Computed properties of BaSrLa2Ni2O8 (Amm2)

BaSrLa2Ni2O8 was built from SrLaNiO4 (I4mm) by rearranging the Sr and La atoms into a pattern of space group Cmcm, then replacing 50% of the Sr by Ba in an ordered pattern.

The geometry is from r2SCAN (VASP, 520 eV cutoff) under symmetry constraints. Values from PBEsol (Quantum ESPRESSO) and the machine-learned potential PET-OMAD-S follow a separate relaxation.

Computing times, on virtual CPUs of a shared Intel Xeon server
Method | k-points | One run
r2SCAN (VASP) | 6×6×6 | not given
r2SCAN (GPAW) | 6×6×6 | 22 min on 8 CPUs
PBEsol (Quantum ESPRESSO) | 6×6×6 | not given
r2SCAN-L (VASP) | 6×6×6 | not given
PET-OMAD-S | n/a | under 1 s on 1 CPU
PBEsol+DMFT (w2dynamics) | 8×6×8 | not given
One run is the wall time to compute the 14-atom cell from scratch, at fixed geometry with those k-points, plus any analysis of its bands, orbitals and charges, which differs between methods. DMFT's k-points and times are for primitive cells, which can have fewer atoms, and one run covers its bands and all the iterations of its loop.

The properties listed below are for a state with no moment on Ni. The density of states is a broadened average over interpolated bands, and can be 20% or more from the value at the Fermi level itself. The k-mesh alone can make changes of about 3% in the density of states, so its trend here is hardly resolved. A review of the runs doubts the density of states from PBEsol (Quantum ESPRESSO), as the average over energy may be far from the value at the Fermi level itself, and can even change the other way.

The crystal is orthorhombic (Amm2). Its primitive cell in extended XYZ format, in Å:
14
Lattice="3.8661 3.8661 0 3.8745 -3.8745 0 1.933 1.933 -6.1991" pbc="T T T"
O 1.933 1.933 -0.412
O 5.803 1.929 -0.236
O 3.87 -0.004 -2.416
O 3.866 3.866 -2.649
O 5.803 3.836 -4.478
O 5.804 0.022 -4.478
O 3.897 1.929 -4.478
O 7.71 1.928 -4.478
Ni 3.87 -0.004 -4.494
Ni 3.866 3.866 -4.529
Ba 3.866 3.866 -0.145
La 5.803 1.929 -6.154
La 1.933 1.933 -2.872
Sr 5.803 1.929 -2.737

At 0 K, PET-OMAD-S finds no imaginary vibration at the zone centre.

Method | Formation energy (eV/atom) | Volume per atom (Å³) | Bulk modulus (GPa) | Density of states within 0.4 eV of E_F (states/eV per atom)
r2SCAN | −2.633 | 13.27 | n/a | 0.16
PBEsol | −2.411 | 13.02 | n/a | 0.19
PET-OMAD-S | n/a | 13.19 | 132 | n/a

It has no band gap in r2SCAN, and the states at the Fermi level are mainly Ni d. The hybrid HSE06 in the program VASP has no result, as it failed a test of convergence. Dynamical mean-field theory (PBEsol+DMFT in w2dynamics; U = 8.9 eV and J = 0.93 eV on Ni d; a static U of 8 eV on O p; no 4f states) describes the paramagnet at 600 K. Such results depend on U and J, and some true Mott insulators stay metals. The paramagnet is a metal whose quasiparticles are damped, so its mass enhancement is rough. It has a mass enhancement of 3.4 and unscreened d moments of up to 1.0 μB.